Computed properties of Ta7Ag (Im-3m)

Ta7Ag was derived from Ta (Im-3m) by replacing 12.5% of the Ta by Ag in an ordered pattern.

r2SCAN: meta-GGA DFT (VASP), gave the structure
PBEsol: plane-wave DFT (VASP), relaxed for itself
SCAN: meta-GGA DFT (VASP), relaxed for itself

Computing times, on virtual CPUs of a shared Intel Xeon server
Method | k-points | One run
r2SCAN (VASP) | 8×8×8 | 3.1 min on 1 CPU
PBEsol (VASP) | 8×8×8 | 74 s on 1 CPU
MN12-L (VASP) | 8×8×8 | 2.9 min on 1 CPU
SCAN (VASP) | 8×8×8 | 3.2 min on 2 CPUs
One run is the wall time to compute the 8-atom cell from scratch, at fixed geometry with those k-points, plus any analysis of its bands, orbitals and charges, which differs between methods.

Optical values are for the mean permittivity over polarisations, from direct transitions, broadened by 0.1 eV or more, and lack excitons, local fields and phonons. They have a k-mesh of their own (12×12×12), which can leave them a few per cent off. Free electrons have Gaussian fillings of 0.2 eV here, and an assumed damping of 0.1 eV. In tests on known metals, the reflectance of orange or red light was typically 5 points off, but up to 30 in coloured ones such as copper and gold. In tests on known crystals, the index and extinction at 193 nm were typically 0.1 off, and at times 0.6.

The crystal is cubic (Im-3m). Its primitive cell in JSON:
{"lattice_angstrom": [[-3.2915, 3.2915, 3.2915], [3.2915, -3.2915, 3.2915], [3.2915, 3.2915, -3.2915]], "species": ["Ag", "Ta", "Ta", "Ta", "Ta", "Ta", "Ta", "Ta"], "fractional": [[0.0, 0.0, 0.0], [0.0, 0.0, 0.5], [0.0, 0.5, 0.0], [0.0, 0.5, 0.5], [0.5, 0.0, 0.0], [0.5, 0.0, 0.5], [0.5, 0.5, 0.0], [0.5, 0.5, 0.5]]}

Formation energy (eV/atom): r2SCAN gives 0.148, PBEsol gives 0.120, SCAN gives 0.120
Volume per atom (Å³): r2SCAN gives 17.83, PBEsol gives 17.42, SCAN gives 17.32
Reflectance at 589 nm (%): r2SCAN gives 61.4, PBEsol gives 64.4, SCAN gives 64.7
Refractive index at 589 nm: r2SCAN gives 2.80, PBEsol gives 2.65, SCAN gives 2.78
Extinction coefficient at 193 nm: r2SCAN gives 2.73, PBEsol gives 2.72, SCAN gives 2.89
Bulk modulus (GPa): PBEsol gives 203

It has no band gap in r2SCAN, and the states at the Fermi level are mainly Ta d. In GPAW, PBEsol gives a refractive index at 589 nm of 2.38 (while in VASP it gives 2.65).

At 0 K, PBEsol finds no imaginary vibration at the zone centre. In r2SCAN it is unstable against its elements.